Zr2VIn (P4/mmm)

This crystal was built from Zr2TaIn (P4/mmm) by replacing Ta by V.

How was it computed?
The geometry is from PBEsol (our DFT code, 420 eV cutoff) under symmetry constraints. Values from the hybrid HSE06 (our DFT code) follow a separate relaxation.

Computing times, on virtual CPUs of a shared AMD EPYC server
Method | k-points | One run
PBEsol (our DFT code) | 10×10×5 | 22 s on 1 CPU
r2SCAN (our DFT code) | 10×10×5 | 35 s on 1 CPU
HSE06 (our DFT code) | 8×8×4 | 42 s on 2 CPUs
PBEsol+DMFT (w2dynamics) | 16×16×8 | not given
One run is the wall time to compute the 4-atom cell from scratch, at fixed geometry with those k-points, plus any analysis of its bands, orbitals and charges, which differs between methods. DMFT's k-points and times are for primitive cells, which can have fewer atoms, and one run covers its bands and all the iterations of its loop.

Bulk Zr2VIn was computed without spin, since parallel spins gain little or nothing in it. At its relaxed geometry under PBEsol, an antiparallel start keeps its moments and ends about 5 meV per magnetic atom lower, which may be the k-mesh's error, so whether it is magnetic is left open. The plasma energy is the unscreened one, from the bands' slopes on the Fermi surface, which was sampled on a fine grid of its own, and not on the k-mesh. It is not the plasmon's energy, which is shifted by transitions between bands. Among metals that have been measured, Drude fits to optical data mostly come within 10% of such values for simple and noble metals. They are up to about 40% lower for transition metals and their compounds, and lower still for strongly correlated ones. The mean over directions is a root mean square, and can be far from the value in any one direction: here the values in the basal plane and along c differ by a factor of up to 2.1. The product ρλ of resistivity and mean free path follows from the Fermi surface alone, which was sampled on a fine grid of its own, and not on the k-mesh. It assumes one mean free path λ for all electrons, and gives neither ρ nor λ by itself. The smaller it is, the less resistivity a thin film's or wire's surfaces add. As a guide to real films it is rough: among metals that have been measured, fits to resistivity against thickness match it for some, and are larger for most, at times tenfold. The mean over directions is a harmonic one, and can be far from the value in any one direction: here the values in the basal plane and along c differ by a factor of up to 4.3. HSE06 tends to make a metal's bands too wide and its moments too large, so a GGA is often nearer to measurement.

Where are the atoms?
The crystal is tetragonal (P4/mmm). Its primitive cell in fractional coordinates:
a, b, c = 3.397, 3.397, 6.778 Å; α, β, γ = 90°, 90°, 90°
Zr 0 0 0.2233
Zr 0 0 0.7767
In 0.5 0.5 0.5
V 0.5 0.5 0

What is known of its stability?
At 0 K, PBEsol finds an imaginary vibration in a supercell of 128 atoms, which may only come from too few k-points, though PBEsol in the program VASP finds no imaginary vibration at the zone centre.

What does the calculation predict?
Method | Formation energy (eV/atom) | Volume per atom (Å³) | Drude plasma energy (mean over directions), in eV | Resistivity times mean free path, ρλ (mean over directions), in 10⁻¹⁶ Ω m²
PBEsol | −0.114 | 19.56 | 3.70 | 11.4
HSE06 | −0.141 | 20.18 | n/a | n/a

It has no band gap in PBEsol, and the states at the Fermi level are mainly V d and Zr d. It has none in HSE06 either. Dynamical mean-field theory (PBEsol+DMFT in w2dynamics; U = 4.9 eV and J = 0.64 eV on V d) describes the paramagnet at 600 K. Such results depend on U and J. The paramagnet is a metal whose quasiparticles are damped, so its mass enhancement is rough. It has a mass enhancement of 1.7 and unscreened d moments of up to 1.1 μB.